Monoclinic Sn4Se5S from first principles

This crystal was modelled from Sn2Se3 (R-3m) by replacing 16.7% of the Se by S in an ordered pattern.

Method
Structure relaxed by r2SCAN+D3(BJ) in a DFT program. Relaxed separately: the hybrid HSE06+D3(BJ) and rVV10.

Computing times, on virtual CPUs of a shared AMD EPYC server
Method | k-points | One run
r2SCAN+D3(BJ) | 11×6×5 | 2.2 min on 2 CPUs
rVV10 | 11×6×5 | 2.1 min on 1 CPU
HSE12s | 10×6×5 | 75 s on 16 CPUs
HSE06+D3(BJ) | 10×6×5 | 2.1 min on 16 CPUs
One run is the wall time to compute the 10-atom cell from scratch, at fixed geometry with those k-points, plus any analysis of its bands, orbitals and charges, which differs between methods.

The formation energy's elemental references include the S8 molecule. HSE06+D3(BJ): In tests on layered crystals, this functional made a layer's own lattice about 1% too small, and put the layers about 3% too close. HSE06+D3(BJ) tends to make a metal's bands too wide and its moments too large, so a GGA is often nearer to measurement. The density of states is a broadened average over interpolated bands, and can be 20% or more from the value at the Fermi level itself.

Structure
{"space_group": "P2/m (No. 10)", "abc_angstrom": [6.886, 3.966, 9.605], "angles": [90, 103.53, 90], "sites": [["S", "1a", 0, 0, 0], ["Se", "1e", 0.5, 0.5, 0], ["Se", "2m", 0.218, 0, 0.657], ["Se", "2n", 0.2796, 0.5, 0.3466], ["Sn", "2n", 0.1021, 0.5, 0.8167], ["Sn", "2m", 0.3941, 0, 0.189]]}

Stability
At 0 K, r2SCAN+D3(BJ) finds no imaginary vibration at the zone centre.

Properties
Formation energy (eV/atom): r2SCAN+D3(BJ) gives −0.444, HSE06+D3(BJ) gives −0.447, rVV10 gives −0.395
Volume per atom (Å³): r2SCAN+D3(BJ) gives 25.50, HSE06+D3(BJ) gives 24.07, rVV10 gives 26.61
Density of states within 0.4 eV of E_F (states/eV per atom): r2SCAN+D3(BJ) gives 0.36, HSE06+D3(BJ) gives 0.28, rVV10 gives 0.47

It has no band gap in r2SCAN+D3(BJ), and the states at the Fermi level are mainly Se p and Sn s. It has none in HSE12s or HSE06+D3(BJ) either.